Relaxed structures: ZnTe

In ZnTe, one Zn atom in 16 was replaced by Mg, Al or In. All runs used one cell of 32 atoms, in which the atoms and the lattice relaxed.

Mg substituting for Zn in ZnTe (F-43m), 1 in 16, relaxed in PBE (VASP):
{"group": "I-43m", "cell": {"a": 12.402}, "sites": [["Mg", "2a", 0, 0, 0], ["Te", "8c", 0.1296, 0.1296, 0.1296], ["Te", "24g", 0.1242, 0.1242, 0.6253], ["Zn", "6b", 0, 0, 0.5], ["Zn", "24g", 0.0002, 0.2515, 0.2515]]}

Al substituting for Zn in ZnTe (F-43m), 1 in 16, spin-polarized, relaxed in PBE (VASP):
{"group": "I-43m", "cell": {"a": 12.419}, "sites": [["Al", "2a", 0, 0, 0], ["Te", "8c", 0.1258, 0.1258, 0.1258], ["Te", "24g", 0.1245, 0.3747, 0.3747], ["Zn", "6b", 0, 0, 0.5], ["Zn", "24g", 0.0025, 0.2512, 0.7488]]}
